Relaxed structures: MgAg2GeO4

In MgAg2GeO4, one Mg atom in 4 was replaced by Ga or Au. All runs used one cell of 32 atoms, in which the atoms and the lattice relaxed.

MgAg2GeO4 (I-4), relaxed in SG4 (VASP):
{"group": "I-4", "cell": {"a": 5.008, "c": 8.676}, "sites": [["Ag", "2a", 0, 0, 0], ["Ag", "2c", 0, 0.5, 0.25], ["Ge", "2d", 0, 0.5, 0.75], ["Mg", "2b", 0, 0, 0.5], ["O", "8g", 0.1669, 0.7341, 0.6324]]}

MgAg2GeO4 (I-4), relaxed in HSE06 (our DFT code):
{"group": "I-4", "cell": {"a": 5.062, "c": 8.67}, "sites": [["Ag", "2a", 0, 0, 0], ["Ag", "2c", 0, 0.5, 0.25], ["Ge", "2d", 0, 0.5, 0.75], ["Mg", "2b", 0, 0, 0.5], ["O", "8g", 0.1606, 0.7329, 0.6327]]}

MgAg2GeO4 (I-4), relaxed in HISS (our DFT code):
{"group": "I-4", "cell": {"a": 5.035, "c": 8.635}, "sites": [["Ag", "2a", 0, 0, 0], ["Ag", "2c", 0, 0.5, 0.25], ["Ge", "2d", 0, 0.5, 0.75], ["Mg", "2b", 0, 0, 0.5], ["O", "8g", 0.1608, 0.7321, 0.6331]]}

Ga substituting for Mg in MgAg2GeO4 (I-4), 1 in 4, relaxed in r2SCAN (our DFT code):
{"group": "I-4", "cell": {"a": 7.214, "c": 16.914}, "sites": [["Ag", "4e", 0, 0, 0.2553], ["Ag", "4f", 0, 0.5, 0.5017], ["Ag", "8g", 0.2384, 0.7578, 0.6289], ["Ga", "2a", 0, 0, 0], ["Ge", "8g", 0.2398, 0.25, 0.1239], ["Mg", "2b", 0, 0, 0.5], ["Mg", "2c", 0, 0.5, 0.25], ["Mg", "2d", 0, 0.5, 0.75], ["O", "8g", 0.0429, 0.2834, 0.1831], ["O", "8g", 0.0494, 0.7973, 0.9365], ["O", "8g", 0.0576, 0.7815, 0.4369], ["O", "8g", 0.0635, 0.2924, 0.682]]}

Ga substituting for Mg in MgAg2GeO4 (I-4), 1 in 4, relaxed in PBEsol (our DFT code):
{"group": "I-4", "cell": {"a": 7.127, "c": 17.161}, "sites": [["Ag", "4e", 0, 0, 0.2569], ["Ag", "4f", 0, 0.5, 0.5024], ["Ag", "8g", 0.2359, 0.7609, 0.6302], ["Ga", "2a", 0, 0, 0], ["Ge", "8g", 0.2378, 0.2492, 0.1237], ["Mg", "2b", 0, 0, 0.5], ["Mg", "2c", 0, 0.5, 0.25], ["Mg", "2d", 0, 0.5, 0.75], ["O", "8g", 0.0376, 0.2797, 0.1829], ["O", "8g", 0.0438, 0.7945, 0.9361], ["O", "8g", 0.0552, 0.7779, 0.437], ["O", "8g", 0.0621, 0.2901, 0.6819]]}

Ga substituting for Mg in MgAg2GeO4 (I-4), 1 in 4, relaxed in SG4 (VASP):
{"group": "I-4", "cell": {"a": 7.15, "c": 17.041}, "sites": [["Ag", "4e", 0, 0, 0.257], ["Ag", "4f", 0, 0.5, 0.5015], ["Ag", "8g", 0.2367, 0.7612, 0.6301], ["Ga", "2a", 0, 0, 0], ["Ge", "8g", 0.2384, 0.2491, 0.1238], ["Mg", "2b", 0, 0, 0.5], ["Mg", "2c", 0, 0.5, 0.25], ["Mg", "2d", 0, 0.5, 0.75], ["O", "8g", 0.039, 0.2806, 0.1831], ["O", "8g", 0.0444, 0.7948, 0.936], ["O", "8g", 0.0565, 0.779, 0.4372], ["O", "8g", 0.0621, 0.2908, 0.682]]}

Au substituting for Mg in MgAg2GeO4 (I-4), 1 in 4, spin-polarized, relaxed in r2SCAN (our DFT code):
32
Lattice="5.0433 5.128 -0.156 -4.9313 5.019 -0.0168 -0.1836 -5.2295 8.8983" pbc="T T T"
Mg 2.509 7.521 -0.136
Ag 0.105 10.006 -0.046
O -1.084 6.663 0.945
O -1.119 1.656 1.093
O 1.236 3.413 1.111
O -3.825 3.184 1.242
Ag -2.383 4.963 1.887
Ge 0.053 2.529 2.047
Ge -0.001 7.504 2.06
Ag 2.621 5.119 2.484
O 0.942 1.282 2.977
O -0.793 3.636 3.134
O 4.021 3.565 3.095
O 0.823 6.348 3.125
Mg -0.045 5.025 4.287
Ag 2.548 2.43 4.438
Ag -2.402 2.475 4.382
Au -0.255 0.727 4.517
O 1.248 -0.961 5.447
O 1.33 4.213 5.395
O 3.585 0.699 5.58
O -1.392 0.742 6.163
Ag -0.167 -2.457 6.504
Ge 2.361 -0.128 6.544
Ag 0.035 2.658 6.593
Ge -2.738 -0.183 6.807
O 1.504 1.019 7.556
O -1.813 3.7 7.587
O -3.632 1.002 7.74
O -2.012 -1.431 7.794
Ag -0.099 -0.299 8.669
Mg 2.309 -2.666 8.776

Au substituting for Mg in MgAg2GeO4 (I-4), 1 in 4, spin-polarized, relaxed in PBEsol (our DFT code):
32
Lattice="4.9343 5.0722 -0.1684 -4.8571 4.995 -0.0602 -0.1338 -5.2347 9.046" pbc="T T T"
Mg 2.411 7.442 -0.162
Ag 0.131 9.927 -0.116
O -1.071 6.614 0.917
O -1.119 1.595 1.086
O 1.216 3.417 1.129
O -3.749 3.224 1.272
Ag -2.324 4.959 1.769
Ge 0.028 2.505 2.059
Ge -0.022 7.457 2.084
Ag 2.575 5.079 2.531
O 0.936 1.252 2.99
O -0.846 3.625 3.124
O 0.814 6.296 3.14
O 3.889 3.504 3.19
Mg -0.07 4.981 4.31
Ag 2.467 2.336 4.523
Ag -2.312 2.438 4.476
Au -0.22 0.705 4.551
O 1.298 4.142 5.425
O 1.257 -1.047 5.545
O 3.531 0.698 5.693
O -1.248 0.65 6.257
Ag -0.137 -2.467 6.595
Ag 0.061 2.591 6.583
Ge 2.332 -0.18 6.666
Ge -2.657 -0.217 6.873
O 1.428 0.94 7.686
O -1.704 3.658 7.676
O -3.547 0.987 7.802
O -1.962 -1.487 7.876
Ag -0.096 -0.415 8.798
Mg 2.317 -2.673 8.911

Au substituting for Mg in MgAg2GeO4 (I-4), 1 in 4, spin-polarized, relaxed in HSE06 (our DFT code):
32
Lattice="5.1154 5.1298 -0.0737 -4.9662 4.9884 0.0782 -0.2158 -5.0597 8.891" pbc="T T T"
Ag 5.045 5.032 0.044
Mg 2.626 7.536 -0.013
O 1.222 3.369 1.131
O -1.085 6.632 1.095
O -1.113 1.671 1.2
O 1.249 8.268 1.158
Ge 0.084 2.528 2.141
Ag -2.448 4.901 2.097
Ge 0.021 7.499 2.163
Ag 2.625 5.166 2.53
O 1.009 1.33 3.095
O 4.13 3.659 3.054
O -0.739 3.619 3.262
O 0.837 6.369 3.262
Ag -2.534 2.56 4.393
Mg -0.017 5.031 4.429
Ag 2.652 2.662 4.468
Au -0.206 0.785 4.618
O 1.178 -0.747 5.533
O 3.604 0.786 5.569
O 1.324 4.258 5.616
O -1.57 0.936 6.065
Ag -0.187 -2.424 6.587
Ge 2.385 0.037 6.583
Ge -2.767 -0.076 6.86
Ag -0.014 2.721 6.887
O 1.613 1.206 7.633
O -1.876 3.798 7.704
O -1.928 -1.261 7.829
O -3.639 1.085 7.845
Ag -0.072 -0.042 8.796
Mg -2.676 2.454 8.899

Au substituting for Mg in MgAg2GeO4 (I-4), 1 in 4, spin-polarized, relaxed in HISS (our DFT code):
32
Lattice="5.0861 5.0757 -0.0593 -4.9607 4.9584 0.0839 -0.1961 -4.999 8.8557" pbc="T T T"
Ag 5.012 4.99 0.043
Mg 2.607 7.48 0.012
O 1.203 3.349 1.131
O -1.094 6.591 1.118
O -1.109 1.667 1.211
O 1.228 8.209 1.177
Ge 0.089 2.506 2.146
Ag -2.428 4.852 2.128
Ge 0.005 7.452 2.178
Ag 2.579 5.115 2.448
O 4.109 3.639 3.043
O 1.019 1.314 3.074
O -0.727 3.562 3.283
O 0.81 6.323 3.263
Ag -2.593 2.564 4.385
Mg -0.023 4.989 4.437
Ag 2.629 2.661 4.453
Au -0.172 0.75 4.598
O 1.179 -0.717 5.546
O 3.592 0.791 5.558
O 1.31 4.223 5.632
O -1.571 0.936 5.997
Ag -0.184 -2.413 6.577
Ge 2.389 0.051 6.576
Ge -2.742 -0.05 6.832
Ag -0.027 2.682 6.887
O 1.626 1.213 7.619
O -1.864 3.794 7.69
O -1.896 -1.216 7.796
O -3.606 1.097 7.817
Ag -0.074 0.001 8.777
Mg -2.664 2.459 8.886
